Relaxed structures: ZnS

In ZnS, one Zn atom in 24 (site 2 of 3) was replaced by As or Te. All runs used one cell of 48 atoms, in which the atoms and the lattice relaxed.

As substituting for Zn (site 2 of 3) in ZnS (P63mc), 1 in 24, spin-polarized, relaxed in r2SCAN:
{"group": "P3m1", "cell": {"a": 7.633, "c": 18.864}, "sites": [["As", "1a", 0, 0, 0.1843], ["S", "1a", 0, 0, 0.3139], ["S", "1a", 0, 0, 0.9568], ["S", "1b", "1/3", "2/3", 0.1231], ["S", "1b", "1/3", "2/3", 0.6284], ["S", "1c", "2/3", "1/3", 0.4572], ["S", "1c", "2/3", "1/3", 0.7903], ["S", "3d", 0.0005, 0.5002, 0.2903], ["S", "3d", 0.0021, 0.5011, 0.9546], ["S", "3d", 0.1659, 0.3318, 0.7904], ["S", "3d", 0.1691, 0.3381, 0.4614], ["S", "3d", 0.3338, 0.1669, 0.6247], ["S", "3d", 0.349, 0.1745, 0.1193], ["Zn", "1a", 0, 0, 0.8333], ["Zn", "1b", "1/3", "2/3", 0.5057], ["Zn", "1b", "1/3", "2/3", 0.9981], ["Zn", "1c", "2/3", "1/3", 0.333], ["Zn", "1c", "2/3", "1/3", 0.6667], ["Zn", "3d", 0.0006, 0.5003, 0.1646], ["Zn", "3d", 0.001, 0.5005, 0.831], ["Zn", "3d", 0.1656, 0.3311, 0.6669], ["Zn", "3d", 0.1731, 0.3462, 0.3377], ["Zn", "3d", 0.3341, 0.167, 0.5005], ["Zn", "3d", 0.3367, 0.1684, 0.996]]}

As substituting for Zn (site 2 of 3) in ZnS (P63mc), 1 in 24, spin-polarized, relaxed in r2SCAN+D3(BJ)-ATM:
{"group": "P3m1", "cell": {"a": 7.603, "c": 18.8}, "sites": [["As", "1a", 0, 0, 0.1849], ["S", "1a", 0, 0, 0.3144], ["S", "1a", 0, 0, 0.9568], ["S", "1b", "1/3", "2/3", 0.1231], ["S", "1b", "1/3", "2/3", 0.6285], ["S", "1c", "2/3", "1/3", 0.4571], ["S", "1c", "2/3", "1/3", 0.7903], ["S", "3d", 0.0004, 0.5002, 0.2902], ["S", "3d", 0.0022, 0.5011, 0.9546], ["S", "3d", 0.1659, 0.3317, 0.7904], ["S", "3d", 0.1692, 0.3384, 0.4614], ["S", "3d", 0.3338, 0.1669, 0.6246], ["S", "3d", 0.3482, 0.1741, 0.1193], ["Zn", "1a", 0, 0, 0.8333], ["Zn", "1b", "1/3", "2/3", 0.506], ["Zn", "1b", "1/3", "2/3", 0.9982], ["Zn", "1c", "2/3", "1/3", 0.3329], ["Zn", "1c", "2/3", "1/3", 0.6667], ["Zn", "3d", 0.0006, 0.5003, 0.1646], ["Zn", "3d", 0.001, 0.5005, 0.831], ["Zn", "3d", 0.1655, 0.331, 0.6669], ["Zn", "3d", 0.1733, 0.3465, 0.3377], ["Zn", "3d", 0.3341, 0.167, 0.5004], ["Zn", "3d", 0.3367, 0.1683, 0.9959]]}

Te substituting for Zn (site 2 of 3) in ZnS (P63mc), 1 in 24, relaxed in r2SCAN:
48
Lattice="7.6664 -0.0202 0.0355 -3.8506 6.6351 -0.0306 0.0882 -0.0369 18.9227" pbc="T T T"
S 5.701 3.321 2.204
S 2.084 3.41 2.226
S 3.812 6.379 2.205
S 3.808 0.005 2.335
Zn 3.957 2.219 3.121
Zn -1.883 5.403 3.087
Zn 1.821 5.562 3.143
Te 0.586 1.846 3.563
S 3.896 2.183 5.515
S -1.875 5.492 5.483
S 1.942 5.512 5.504
S 0.066 2.192 6.12
Zn 3.876 4.386 6.323
Zn 2.071 1.021 6.432
Zn 5.713 1.053 6.446
Zn 0.017 4.497 6.416
S 3.867 4.392 8.671
S 2.017 1.051 8.779
S 5.767 1.053 8.785
S 0.041 4.439 8.755
Zn 0.051 -0.016 9.479
Zn 1.956 3.287 9.481
Zn 5.778 3.288 9.499
Zn 3.888 -0.028 9.629
S 1.943 3.3 11.829
S 5.77 3.289 11.849
S 3.869 -0.021 11.938
S 7.698 -0.033 11.863
Zn 1.932 1.098 12.621
Zn 5.797 1.088 12.65
Zn 0.022 4.388 12.614
Zn 3.854 4.397 12.623
S 0.016 4.399 14.948
S 1.927 1.1 14.952
S 5.781 1.086 14.984
S 3.851 4.398 14.959
Zn 0.022 2.201 15.75
Zn 3.85 2.181 15.724
Zn -1.896 5.528 15.687
Zn 1.927 5.508 15.708
S -1.896 5.55 18.017
S -0.021 2.223 18.082
S 3.828 2.172 18.056
S 1.917 5.511 18.052
Zn 7.689 -0.016 18.807
Zn 1.917 3.294 18.784
Zn 3.865 -0.018 18.897
Zn 5.678 3.344 18.877

Te substituting for Zn (site 2 of 3) in ZnS (P63mc), 1 in 24, relaxed in PBEsol:
48
Lattice="7.6169 -0.0186 0.0354 -3.8246 6.5925 -0.0312 0.088 -0.0388 18.7886" pbc="T T T"
S 5.714 3.272 2.203
S 2.092 3.396 2.211
S 3.793 6.319 2.192
S 3.779 0.009 2.321
Zn 3.94 2.209 3.097
Zn -1.868 5.36 3.064
Zn 1.806 5.529 3.124
Te 0.597 1.826 3.546
S -1.868 5.458 5.436
S 3.866 2.174 5.469
S 1.927 5.477 5.465
S 0.06 2.179 6.081
Zn 3.847 4.36 6.278
Zn 2.056 1.015 6.37
Zn 5.667 1.047 6.393
Zn 0.012 4.474 6.363
S 3.841 4.364 8.608
S 2.004 1.043 8.706
S 5.73 1.047 8.718
S 0.04 4.409 8.687
Zn 0.052 -0.015 9.406
Zn 1.943 3.263 9.408
Zn 5.74 3.267 9.427
Zn 3.862 -0.028 9.559
S 1.931 3.278 11.742
S 7.648 -0.032 11.776
S 5.733 3.269 11.762
S 3.844 -0.022 11.855
Zn 1.919 1.091 12.531
Zn 0.023 4.358 12.523
Zn 3.829 4.369 12.531
Zn 5.76 1.082 12.559
S 1.914 1.093 14.847
S 0.016 4.369 14.842
S 5.745 1.079 14.879
S 3.826 4.37 14.853
Zn 0.022 2.185 15.642
Zn 3.825 2.167 15.614
Zn -1.883 5.491 15.577
Zn 1.915 5.473 15.598
S 3.802 2.159 17.932
S -1.885 5.514 17.894
S 1.903 5.476 17.926
S -0.028 2.212 17.96
Zn 7.637 -0.013 18.68
Zn 1.901 3.274 18.657
Zn 3.839 -0.018 18.766
Zn 5.635 3.327 18.752

Te substituting for Zn (site 2 of 3) in ZnS (P63mc), 1 in 24, relaxed in r2SCAN+D3(BJ)-ATM:
48
Lattice="7.6345 -0.02 0.0377 -3.8346 6.6099 -0.0311 0.0936 -0.0352 18.8568" pbc="T T T"
S 5.691 3.301 2.196
S 2.07 3.395 2.223
S 3.796 6.35 2.195
S 3.791 0.008 2.327
Zn 3.945 2.213 3.11
Zn -1.874 5.379 3.074
Zn 1.812 5.543 3.133
Te 0.582 1.832 3.561
S 3.885 2.177 5.494
S -1.863 5.472 5.46
S 1.939 5.494 5.484
S 0.073 2.188 6.11
Zn 3.863 4.371 6.302
Zn 2.07 1.016 6.409
Zn 5.693 1.051 6.424
Zn 0.022 4.486 6.394
S 3.855 4.376 8.64
S 2.015 1.047 8.749
S 0.045 4.425 8.725
S 5.747 1.049 8.756
Zn 0.055 -0.015 9.444
Zn 1.952 3.275 9.446
Zn 5.758 3.276 9.467
Zn 3.877 -0.027 9.602
S 7.669 -0.032 11.822
S 1.939 3.288 11.786
S 5.749 3.278 11.808
S 3.857 -0.02 11.902
Zn 1.927 1.096 12.577
Zn 5.778 1.086 12.608
Zn 0.026 4.37 12.57
Zn 3.841 4.381 12.58
S 1.922 1.098 14.9
S 5.761 1.083 14.935
S 0.02 4.383 14.895
S 3.838 4.383 14.908
Zn -1.884 5.508 15.63
Zn 0.026 2.194 15.696
Zn 3.837 2.175 15.671
Zn 1.922 5.488 15.655
S -0.021 2.217 18.02
S 3.814 2.167 17.995
S -1.885 5.533 17.952
S 1.911 5.491 17.99
Zn 7.659 -0.013 18.743
Zn 1.909 3.283 18.723
Zn 3.852 -0.016 18.833
Zn 5.656 3.335 18.81
